Relaxed structures: GaBNAs

In GaBNAs, a fraction x of the Ga atoms was replaced by Al. Every composition used one cell of 12 atoms with 3 of these sites, and the atoms and the lattice relaxed.

GaBNAs (P-6m2), relaxed in PBEsol+D3(BJ) (GPAW):
{"group": "P-6m2", "cell": {"a": 3.301, "c": 6.482}, "sites": [["As", "1e", "2/3", "1/3", 0], ["B", "1a", 0, 0, 0], ["Ga", "1f", "2/3", "1/3", 0.5], ["N", "1d", "1/3", "2/3", 0.5]]}

GaBNAs (P-6m2), relaxed in r2SCAN+rVV10 (VASP):
{"group": "P-6m2", "cell": {"a": 3.283, "c": 6.899}, "sites": [["As", "1e", "2/3", "1/3", 0], ["B", "1a", 0, 0, 0], ["Ga", "1f", "2/3", "1/3", 0.5], ["N", "1d", "1/3", "2/3", 0.5]]}

GaBNAs (P-6m2), relaxed in optB88-vdW (CP2K):
{"group": "P-6m2", "cell": {"a": 3.315, "c": 7.02}, "sites": [["As", "1e", "2/3", "1/3", 0], ["B", "1a", 0, 0, 0], ["Ga", "1f", "2/3", "1/3", 0.5], ["N", "1d", "1/3", "2/3", 0.5]]}

AlGa2B3N3As3 (P-62m), unstable to distortion according to a learned potential, relaxed in PBEsol+D3(BJ) (GPAW):
{"group": "P-62m", "cell": {"a": 5.686, "c": 6.447}, "sites": [["Al", "1b", 0, 0, 0.5], ["As", "1a", 0, 0, 0], ["As", "2c", "1/3", "2/3", 0], ["B", "3f", 0, 0.6666, 0], ["Ga", "2d", "1/3", "2/3", 0.5], ["N", "3g", 0, 0.324, 0.5]]}

AlGa2B3N3As3 (P-62m), unstable to distortion according to a learned potential, relaxed in r2SCAN+rVV10 (VASP):
{"group": "P-62m", "cell": {"a": 5.665, "c": 6.9}, "sites": [["Al", "1b", 0, 0, 0.5], ["As", "1a", 0, 0, 0], ["As", "2c", "1/3", "2/3", 0], ["B", "3f", 0, 0.6666, 0], ["Ga", "2d", "1/3", "2/3", 0.5], ["N", "3g", 0, 0.3263, 0.5]]}

AlGa2B3N3As3 (P-62m), unstable to distortion according to a learned potential, relaxed in optB88-vdW (CP2K):
{"group": "P-62m", "cell": {"a": 5.712, "c": 7.015}, "sites": [["Al", "1b", 0, 0, 0.5], ["As", "1a", 0, 0, 0], ["As", "2c", "1/3", "2/3", 0], ["B", "3f", 0, 0.6666, 0], ["Ga", "2d", "1/3", "2/3", 0.5], ["N", "3g", 0, 0.3242, 0.5]]}

Al2GaB3N3As3 (P-62m), unstable to distortion according to a learned potential, relaxed in PBEsol+D3(BJ) (GPAW):
{"group": "P-62m", "cell": {"a": 5.655, "c": 6.419}, "sites": [["Al", "2d", "1/3", "2/3", 0.5], ["As", "1a", 0, 0, 0], ["As", "2c", "1/3", "2/3", 0], ["B", "3f", 0, 0.6667, 0], ["Ga", "1b", 0, 0, 0.5], ["N", "3g", 0, 0.343, 0.5]]}

Al2GaB3N3As3 (P-62m), unstable to distortion according to a learned potential, relaxed in optB88-vdW (CP2K):
{"group": "P-62m", "cell": {"a": 5.683, "c": 7.015}, "sites": [["Al", "2d", "1/3", "2/3", 0.5], ["As", "1a", 0, 0, 0], ["As", "2c", "1/3", "2/3", 0], ["B", "3f", 0, 0.6668, 0], ["Ga", "1b", 0, 0, 0.5], ["N", "3g", 0, 0.3432, 0.5]]}

AlBNAs (P-6m2), relaxed in PBEsol+D3(BJ) (GPAW):
{"group": "P-6m2", "cell": {"a": 3.249, "c": 6.398}, "sites": [["Al", "1f", "2/3", "1/3", 0.5], ["As", "1e", "2/3", "1/3", 0], ["B", "1a", 0, 0, 0], ["N", "1d", "1/3", "2/3", 0.5]]}

AlBNAs (P-6m2), relaxed in r2SCAN+rVV10 (VASP):
{"group": "P-6m2", "cell": {"a": 3.246, "c": 6.917}, "sites": [["Al", "1f", "2/3", "1/3", 0.5], ["As", "1e", "2/3", "1/3", 0], ["B", "1a", 0, 0, 0], ["N", "1d", "1/3", "2/3", 0.5]]}

AlBNAs (P-6m2), relaxed in optB88-vdW (CP2K):
{"group": "P-6m2", "cell": {"a": 3.264, "c": 7.023}, "sites": [["Al", "1f", "2/3", "1/3", 0.5], ["As", "1e", "2/3", "1/3", 0], ["B", "1a", 0, 0, 0], ["N", "1d", "1/3", "2/3", 0.5]]}
